Relaxed structures: SnSiC2

In SnSiC2, one Sn atom in 7 was replaced by Al or Bi. All runs used one cell of 28 atoms, in which the atoms and the lattice relaxed.

SnSiC2 (R3m), relaxed in r2SCAN (VASP):
{"group": "R3m", "cell": {"a": 3.316, "c": 17.217}, "sites": [["C", "3a", 0, 0, 0.2087], ["C", "3a", 0, 0, 0.3005], ["Si", "3a", 0, 0, 0.6695], ["Sn", "3a", 0, 0, 0.8213]]}

SnSiC2 (R3m), relaxed in PBEsol (GPAW):
{"group": "R3m", "cell": {"a": 3.301, "c": 17.184}, "sites": [["C", "3a", 0, 0, 0.7094], ["C", "3a", 0, 0, 0.8], ["Si", "3a", 0, 0, 0.1697], ["Sn", "3a", 0, 0, 0.3209]]}

Al substituting for Sn in SnSiC2 (R3m), 1 in 7, relaxed in r2SCAN (VASP):
{"group": "R3", "cell": {"a": 8.687, "c": 17.183}, "sites": [["Al", "3a", 0, 0, 0.1857], ["C", "3a", 0, 0, 0.5652], ["C", "3a", 0, 0, 0.6561], ["C", "9b", 0.0445, 0.2255, 0.2321], ["C", "9b", 0.0469, 0.2373, 0.323], ["C", "9b", 0.1432, 0.7145, 0.6573], ["C", "9b", 0.1454, 0.7179, 0.5668], ["Si", "3a", 0, 0, 0.0347], ["Si", "9b", 0.048, 0.2384, 0.6927], ["Si", "9b", 0.1424, 0.7137, 0.026], ["Sn", "9b", 0.0517, 0.2424, 0.8444], ["Sn", "9b", 0.1422, 0.7186, 0.1773]]}

Al substituting for Sn in SnSiC2 (R3m), 1 in 7, relaxed in PBEsol (GPAW):
{"group": "R3", "cell": {"a": 8.654, "c": 17.153}, "sites": [["Al", "3a", 0, 0, 0.9578], ["C", "3a", 0, 0, 0.4872], ["C", "3a", 0, 0, 0.5773], ["C", "9b", 0.0478, 0.8101, 0.1527], ["C", "9b", 0.0514, 0.8122, 0.2424], ["C", "9b", 0.1429, 0.4292, 0.4868], ["C", "9b", 0.1518, 0.4405, 0.5768], ["Si", "3a", 0, 0, 0.1082], ["Si", "9b", 0.0472, 0.809, 0.7834], ["Si", "9b", 0.1429, 0.4282, 0.1167], ["Sn", "9b", 0.0519, 0.8087, 0.6323], ["Sn", "9b", 0.1428, 0.4242, 0.9654]]}

Bi substituting for Sn in SnSiC2 (R3m), 1 in 7, relaxed in r2SCAN (VASP):
{"group": "R3", "cell": {"a": 8.772, "c": 17.355}, "sites": [["Bi", "3a", 0, 0, 0.0325], ["C", "3a", 0, 0, 0.424], ["C", "3a", 0, 0, 0.515], ["C", "9b", 0.0479, 0.2381, 0.1822], ["C", "9b", 0.0491, 0.2447, 0.092], ["C", "9b", 0.1424, 0.7135, 0.4232], ["C", "9b", 0.1425, 0.7145, 0.5143], ["Si", "3a", 0, 0, 0.8767], ["Si", "9b", 0.0476, 0.2378, 0.5509], ["Si", "9b", 0.143, 0.7148, 0.8848], ["Sn", "9b", 0.0467, 0.2365, 0.7014], ["Sn", "9b", 0.143, 0.7123, 0.0352]]}

Bi substituting for Sn in SnSiC2 (R3m), 1 in 7, relaxed in PBEsol (GPAW):
{"group": "R3", "cell": {"a": 8.739, "c": 17.307}, "sites": [["Bi", "3a", 0, 0, 0.1751], ["C", "3a", 0, 0, 0.5673], ["C", "3a", 0, 0, 0.6575], ["C", "9b", 0.0478, 0.2381, 0.3247], ["C", "9b", 0.049, 0.2443, 0.2352], ["C", "9b", 0.1422, 0.7146, 0.6568], ["C", "9b", 0.1423, 0.7135, 0.5664], ["Si", "3a", 0, 0, 0.0195], ["Si", "9b", 0.0475, 0.2377, 0.6938], ["Si", "9b", 0.1429, 0.7147, 0.0277], ["Sn", "9b", 0.0467, 0.2365, 0.8442], ["Sn", "9b", 0.1431, 0.7124, 0.178]]}
